Relaxed structures: Y3ScIn4

The outermost plane of In on both faces of a (110) film of Y3ScIn4 was replaced by Al, Zn or Ga. The film has 32 atoms in its cell. They relaxed, at the in-plane lattice that an earlier step gave it.

A (110) film of Y3ScIn4, about 10 Å thick, relaxed in PBEsol:
32
Lattice="14.8139 0 0 0 5.1432 0 0 0 20.7149" pbc="T T F"
Y 0 2.572 6.384
Y 3.839 2.572 6.394
Sc 7.407 2.572 6.449
Y 10.975 2.572 6.394
In 1.899 0 6.525
In 5.77 0 6.487
In 9.044 0 6.487
In 12.914 0 6.525
In 1.926 2.572 8.944
In 12.888 2.572 8.944
In 5.745 2.572 8.967
In 9.069 2.572 8.967
Y 3.826 0 9.137
Y 10.988 0 9.137
Y 0 0 9.17
Sc 7.407 0 9.177
Y 0 2.572 11.545
Sc 7.407 2.572 11.538
Y 3.826 2.572 11.578
Y 10.988 2.572 11.578
In 5.745 0 11.748
In 9.069 0 11.748
In 1.926 0 11.771
In 12.888 0 11.771
In 1.899 2.572 14.19
In 5.77 2.572 14.228
In 9.044 2.572 14.228
In 12.914 2.572 14.19
Y 0 0 14.331
Y 3.839 0 14.321
Sc 7.407 0 14.266
Y 10.975 0 14.321

A (110) film of Y3ScIn4, about 10 Å thick, relaxed in r2SCAN:
32
Lattice="14.8139 0 0 0 5.1432 0 0 0 20.7149" pbc="T T F"
Y 0 2.572 6.272
Y 3.84 2.572 6.281
Y 10.974 2.572 6.281
In 1.901 0 6.447
In 5.771 0 6.404
In 9.043 0 6.404
In 12.913 0 6.447
Sc 7.407 2.572 6.39
In 1.923 2.572 8.898
In 5.739 2.572 8.941
In 9.075 2.572 8.941
In 12.891 2.572 8.898
Y 0 0 9.143
Y 3.819 0 9.105
Sc 7.407 0 9.148
Y 10.995 0 9.105
Y 0 2.572 11.571
Y 3.819 2.572 11.609
Sc 7.407 2.572 11.566
Y 10.995 2.572 11.609
In 1.923 0 11.817
In 5.739 0 11.774
In 9.075 0 11.774
In 12.891 0 11.817
Sc 7.407 0 14.325
In 1.901 2.572 14.267
In 5.771 2.572 14.311
In 9.043 2.572 14.311
In 12.913 2.572 14.267
Y 0 0 14.443
Y 3.84 0 14.433
Y 10.974 0 14.433

A (110) film of Y3ScIn4, about 10 Å thick, with Al for the outermost In, relaxed in PBEsol:
32
Lattice="14.8139 0 0 0 5.1432 0 0 0 20.9474" pbc="T T F"
Y 0 2.572 6.538
Y 3.868 2.572 6.526
Y 10.946 2.572 6.526
Sc 7.407 2.572 6.568
Al 1.914 0 6.781
Al 5.867 0 6.763
Al 8.947 0 6.763
Al 12.9 0 6.781
In 1.939 2.572 9.061
In 5.75 2.572 9.083
In 9.064 2.572 9.083
In 12.875 2.572 9.061
Y 3.837 0 9.234
Y 10.977 0 9.234
Y 0 0 9.283
Sc 7.407 0 9.314
Sc 7.407 2.572 11.633
Y 0 2.572 11.664
Y 3.837 2.572 11.714
Y 10.977 2.572 11.714
In 1.939 0 11.887
In 5.75 0 11.864
In 9.064 0 11.864
In 12.875 0 11.887
Al 1.914 2.572 14.166
Al 5.867 2.572 14.184
Al 8.947 2.572 14.184
Al 12.9 2.572 14.166
Y 0 0 14.409
Y 3.868 0 14.421
Sc 7.407 0 14.379
Y 10.946 0 14.421

A (110) film of Y3ScIn4, about 10 Å thick, with Al for the outermost In, relaxed in r2SCAN:
32
Lattice="14.8139 0 0 0 5.1432 0 0 0 20.9474" pbc="T T F"
Y 0 2.572 6.425
Y 3.87 2.572 6.429
Y 10.944 2.572 6.429
Sc 7.407 2.572 6.498
Al 1.919 0 6.721
Al 5.87 0 6.704
Al 8.943 0 6.704
Al 12.895 0 6.721
In 1.931 2.572 9.008
In 5.75 2.572 9.049
In 9.064 2.572 9.049
In 12.883 2.572 9.008
Y 3.829 0 9.215
Y 10.985 0 9.215
Y 0 0 9.26
Sc 7.407 0 9.295
Y 0 2.572 11.687
Y 3.829 2.572 11.732
Sc 7.407 2.572 11.652
Y 10.985 2.572 11.732
In 1.931 0 11.94
In 5.75 0 11.898
In 9.064 0 11.898
In 12.883 0 11.94
Al 1.919 2.572 14.227
Al 5.87 2.572 14.243
Al 8.943 2.572 14.243
Al 12.895 2.572 14.227
Sc 7.407 0 14.45
Y 0 0 14.522
Y 3.87 0 14.518
Y 10.944 0 14.518

A (110) film of Y3ScIn4, about 10 Å thick, with Zn for the outermost In, relaxed in PBEsol:
32
Lattice="14.8139 0 0 0 5.1432 0 0 0 20.9474" pbc="T T F"
Y 3.879 2.572 6.626
Y 10.935 2.572 6.626
Y 0 2.572 6.733
Zn 1.839 0 6.837
Zn 5.895 0 6.816
Zn 8.919 0 6.816
Zn 12.975 0 6.837
Sc 7.407 2.572 6.758
Y 3.837 0 9.092
Y 10.976 0 9.092
Y 0 0 9.23
Sc 7.407 0 9.181
In 1.976 2.572 9.178
In 5.727 2.572 9.223
In 9.087 2.572 9.223
In 12.838 2.572 9.178
In 5.727 0 11.724
In 9.087 0 11.724
Y 0 2.572 11.717
In 1.976 0 11.77
In 12.838 0 11.77
Sc 7.407 2.572 11.766
Y 3.837 2.572 11.856
Y 10.976 2.572 11.856
Zn 1.839 2.572 14.11
Zn 5.895 2.572 14.132
Zn 8.919 2.572 14.132
Zn 12.975 2.572 14.11
Y 0 0 14.214
Sc 7.407 0 14.189
Y 3.879 0 14.321
Y 10.935 0 14.321

A (110) film of Y3ScIn4, about 10 Å thick, with Zn for the outermost In, relaxed in r2SCAN:
32
Lattice="14.8139 0 0 0 5.1432 0 0 0 20.9474" pbc="T T F"
Y 3.854 2.572 6.515
Y 10.96 2.572 6.515
Y 0 2.572 6.599
Zn 1.822 0 6.748
Zn 12.992 0 6.748
Sc 7.407 2.572 6.725
Zn 5.909 0 6.768
Zn 8.905 0 6.768
Y 3.817 0 9.067
Y 10.997 0 9.067
In 1.958 2.572 9.127
In 12.856 2.572 9.127
Y 0 0 9.205
Sc 7.407 0 9.184
In 5.703 2.572 9.193
In 9.11 2.572 9.193
Y 0 2.572 11.743
In 1.958 0 11.82
In 5.703 0 11.754
In 9.11 0 11.754
In 12.856 0 11.82
Sc 7.407 2.572 11.763
Y 3.817 2.572 11.881
Y 10.997 2.572 11.881
Sc 7.407 0 14.222
Zn 1.822 2.572 14.199
Zn 5.909 2.572 14.18
Zn 8.905 2.572 14.18
Zn 12.992 2.572 14.199
Y 0 0 14.348
Y 3.854 0 14.432
Y 10.96 0 14.432

A (110) film of Y3ScIn4, about 10 Å thick, with Ga for the outermost In, relaxed in PBEsol:
32
Lattice="14.8139 0 0 0 5.1432 0 0 0 20.9474" pbc="T T F"
Y 0 2.572 6.607
Y 3.892 2.572 6.581
Y 10.922 2.572 6.581
Ga 5.87 0 6.731
Ga 8.944 0 6.731
Sc 7.407 2.572 6.671
Ga 1.942 0 6.812
Ga 12.872 0 6.812
In 1.947 2.572 9.122
In 12.867 2.572 9.122
Y 0 0 9.24
Y 3.838 0 9.183
Sc 7.407 0 9.223
Y 10.976 0 9.183
In 5.746 2.572 9.177
In 9.068 2.572 9.177
Y 0 2.572 11.708
Sc 7.407 2.572 11.724
In 1.947 0 11.825
In 5.746 0 11.77
In 9.068 0 11.77
In 12.867 0 11.825
Y 3.838 2.572 11.764
Y 10.976 2.572 11.764
Ga 1.942 2.572 14.135
Ga 12.872 2.572 14.135
Ga 5.87 2.572 14.216
Ga 8.944 2.572 14.216
Y 0 0 14.341
Sc 7.407 0 14.276
Y 3.892 0 14.367
Y 10.922 0 14.367

A (110) film of Y3ScIn4, about 10 Å thick, with Ga for the outermost In, relaxed in r2SCAN:
32
Lattice="14.8139 0 0 0 5.1432 0 0 0 20.9474" pbc="T T F"
Y 0 2.572 6.511
Y 3.893 2.572 6.491
Y 10.921 2.572 6.491
Ga 5.879 0 6.645
Ga 8.935 0 6.645
Sc 7.407 2.572 6.622
Ga 1.951 0 6.736
Ga 12.863 0 6.736
In 1.943 2.572 9.088
In 12.871 2.572 9.088
Y 0 0 9.21
Y 3.833 0 9.151
Sc 7.407 0 9.184
Y 10.981 0 9.151
In 5.744 2.572 9.163
In 9.069 2.572 9.163
Y 0 2.572 11.737
In 5.744 0 11.784
In 9.069 0 11.784
Y 3.833 2.572 11.796
Sc 7.407 2.572 11.763
Y 10.981 2.572 11.796
In 1.943 0 11.859
In 12.871 0 11.859
Ga 1.951 2.572 14.211
Ga 12.863 2.572 14.211
Sc 7.407 0 14.325
Ga 5.879 2.572 14.302
Ga 8.935 2.572 14.302
Y 0 0 14.436
Y 3.893 0 14.457
Y 10.921 0 14.457
